Crystal record: MnNiGeO4 (Imma)

The starting structure is that of Mn2GeO4 (Imma), with the Mn on one of its sites replaced by Ni.

Method
VASP relaxed the atoms and the lattice in PBE+U, with PBE PAW potentials (O, Mn_pv, Ni_pv, Ge_d), a 520 eV cutoff, Gaussian smearing of 0.05 eV, U = 3.9 eV on Mn d, U = 6.2 eV on Ni d and 5×5×5 k-points along the computed cell's own vectors. r2SCAN was run once at that geometry, with no U, from the same starting spins. The spins are collinear and spin–orbit coupling is left out, so no moment has an orbital part. An atom's moment is the part within a sphere round it, so the atoms' moments needn't add up to the cell's. In a test, such moments on V to Ni lay typically 0.2 to 0.4 μB from measured ordered moments. In a test, a search of spin orders like the one below ended with antiparallel spins for three in four known antiferromagnets, and with parallel ones for seven in eight ferromagnets.

Computing times, on virtual CPUs of a shared server
Method | k-points | Work | Runs | Total CPU time
PBE+U (VASP) | 5×5×5 | 1 cell of 28 atoms, relaxed | 6 | 18 h
r2SCAN (VASP) | 5×5×5 | 1 cell of 28 atoms, fixed geometry | 1 | 5.1 h
A total includes any relaxation, mostly from another method's geometry, and further runs for band edges, spin states, other properties or references, whose cells and meshes can differ.

The PBE+U formation energy is against the pure elements, each relaxed by the same method but with no U on Mn or Ni. It includes the fitted corrections of Wang et al. (2021) that the Materials Project uses: −0.687 eV for each O, −1.668 eV for each Mn and −2.541 eV for each Ni. In a test on known compounds, such values lay typically 0.05 eV per atom from measured enthalpies, and over 0.18 in one case of ten. It doesn't show whether the crystal is stable against other compounds.

Structure
The crystal is orthorhombic (Imma). Its 28-atom cell in JSON:
{"lattice_angstrom": [[-3.0273, 5.987, 4.3095], [3.0273, -5.987, 4.3095], [3.0273, 5.987, -4.3095]], "species": ["O", "O", "O", "O", "O", "O", "O", "O", "O", "O", "O", "O", "O", "O", "O", "O", "Mn", "Mn", "Mn", "Mn", "Ni", "Ni", "Ni", "Ni", "Ge", "Ge", "Ge", "Ge"], "fractional": [[0.3807, 0.7472, 0.1192], [0.6193, 0.7385, 0.3665], [0.128, 0.2615, 0.3808], [0.872, 0.2528, 0.1335], [0.6193, 0.2528, 0.8808], [0.3807, 0.2615, 0.6335], [0.872, 0.7385, 0.6192], [0.128, 0.7472, 0.8665], [0.2417, 0.7446, 0.4971], [0.7583, 0.2554, 0.5029], [0.7475, 0.7446, 0.0029], [0.2525, 0.2554, 0.9971], [0.4767, 0.2267, 0.25], [0.5233, 0.7733, 0.75], [0.0294, 0.2794, 0.75], [0.9706, 0.7206, 0.25], [0.0, 0.0, 0.0], [0.5, 0.0, 0.5], [0.2262, 0.9762, 0.25], [0.7738, 0.0238, 0.75], [0.3786, 0.5, 0.3786], [0.6214, 0.0, 0.1214], [0.3786, 0.0, 0.8786], [0.6214, 0.5, 0.6214], [0.7283, 0.6109, 0.1174], [0.2717, 0.3891, 0.8826], [0.9935, 0.6109, 0.3826], [0.0065, 0.3891, 0.6174]]}

Spin moments in μB, in the same order of atoms:
PBE+U: −0.02 0.03 0.03 −0.02 −0.02 0.03 0.03 −0.02 0.01 0.01 0.01 0.01 −0.02 −0.02 0.00 0.00 4.59 4.59 −4.60 −4.60 1.78 −1.78 −1.78 1.78 0.00 0.00 0.00 0.00
r2SCAN: −0.03 0.04 0.04 −0.03 −0.03 0.04 0.04 −0.03 0.02 0.02 0.02 0.02 −0.04 −0.04 −0.01 −0.01 4.50 4.50 −4.51 −4.51 1.66 −1.65 −1.65 1.66 0.00 0.00 0.00 0.00

Results
Net spin moment of the 28-atom cell: PBE+U gives 0.00 μB, r2SCAN gives 0.00 μB
Formation energy: PBE+U gives −1.858 eV/atom
Volume: PBE+U gives 11.16 Å³ per atom

In PBE+U the state given has antiparallel spins that cancel, and a gap at the computed k-points. Its spins started with sizes of 5 μB on Mn and 3 μB on Ni. The crystal was first relaxed from a start with parallel spins, and two other patterns of signs were then tried at that geometry. The lower lay 26 meV per atom of Mn or Ni below the first state, so it was relaxed in its turn and is the one given. The first had parallel spins, with a net moment of 28.00 μB for this cell. An order that wasn't tried may lie lower. The relaxation kept the symmetry of the atoms and their starting spins. Any distortions of under 0.02 Å were then averaged out.